Relaxed structures: Ge2SSe

In Ge2SSe, every Ge atom was replaced by Sn or Pb. Each began in the structure of Ge2SSe, and the atoms and the lattice relaxed within its symmetry.

Ge2SSe (Pmc21), relaxed in r2SCAN+rVV10 (VASP):
{"group": "Pmc2_1", "cell": {"a": 3.704, "b": 4.486, "c": 10.732}, "sites": [["Ge", "2a", 0, 0.1104, 0.621], ["Ge", "2b", 0.5, 0.3544, 0.373], ["S", "2b", 0.5, 0.2386, 0.1529], ["Se", "2a", 0, 0.2619, 0.8531]]}

Sn2SSe (Pmc21), relaxed in LDA (GPAW):
{"group": "Pmc2_1", "cell": {"a": 4.025, "b": 4.279, "c": 11.139}, "sites": [["S", "2b", 0.5, 0.2725, 0.1473], ["Se", "2a", 0, 0.2285, 0.859], ["Sn", "2a", 0, 0.1259, 0.6145], ["Sn", "2b", 0.5, 0.3332, 0.3792]]}

Pb2SSe (P4mm), relaxed in LDA (GPAW):
{"group": "P4mm", "cell": {"a": 4.19, "c": 5.968}, "sites": [["Pb", "1a", 0, 0, 0.248], ["Pb", "1b", 0.5, 0.5, 0.7403], ["S", "1b", 0.5, 0.5, 0.2571], ["Se", "1a", 0, 0, 0.7547]]}
